Relaxed structures: BaZrAl4Ge4

Biaxial strain was applied to BaZrAl4Ge4 in the (001) plane. Positive strain is tensile. Indices refer to the conventional cell of the ordered crystal (P2/m). The atoms and the rest of the lattice relaxed, so that the only stress is the imposed one.

BaZrAl4Ge4 (P2/m), -0.5% biaxial strain in the (001) plane, relaxed in PBE (GPAW):
{"group": "P2/m", "cell": {"a": 6.986, "b": 4.246, "c": 7.44, "beta": 90.43}, "sites": [["Al", "2m", 0.3873, 0, 0.338], ["Al", "2n", 0.3439, 0.5, 0.8228], ["Ba", "1a", 0, 0, 0], ["Ge", "2m", 0.2352, 0, 0.6437], ["Ge", "2n", 0.2842, 0.5, 0.1823], ["Zr", "1f", 0, 0.5, 0.5]]}

BaZrAl4Ge4 (P2/m), -1% biaxial strain in the (001) plane, relaxed in PBE (GPAW):
{"group": "P2/m", "cell": {"a": 6.951, "b": 4.224, "c": 7.487, "beta": 90.2}, "sites": [["Al", "2m", 0.3853, 0, 0.3397], ["Al", "2n", 0.3445, 0.5, 0.8236], ["Ba", "1a", 0, 0, 0], ["Ge", "2m", 0.2353, 0, 0.6448], ["Ge", "2n", 0.2833, 0.5, 0.1825], ["Zr", "1f", 0, 0.5, 0.5]]}

BaZrAl4Ge4 (P2/m), -1.5% biaxial strain in the (001) plane, relaxed in PBE (GPAW):
{"group": "P2/m", "cell": {"a": 6.916, "b": 4.203, "c": 7.536, "beta": 90.04}, "sites": [["Al", "2m", 0.3833, 0, 0.6586], ["Al", "2n", 0.3452, 0.5, 0.1757], ["Ba", "1a", 0, 0, 0], ["Ge", "2m", 0.2354, 0, 0.3541], ["Ge", "2n", 0.2823, 0.5, 0.8171], ["Zr", "1f", 0, 0.5, 0.5]]}

BaZrAl4Ge4 (P2/m), -1.5% biaxial strain in the (001) plane, other dimensions held, relaxed in PBE (GPAW):
{"group": "P2/m", "cell": {"a": 6.916, "b": 4.203, "c": 7.395, "beta": 90.62}, "sites": [["Al", "2m", 0.3863, 0, 0.3389], ["Al", "2n", 0.3442, 0.5, 0.8242], ["Ba", "1a", 0, 0, 0], ["Ge", "2m", 0.2349, 0, 0.6449], ["Ge", "2n", 0.2827, 0.5, 0.1821], ["Zr", "1f", 0, 0.5, 0.5]]}
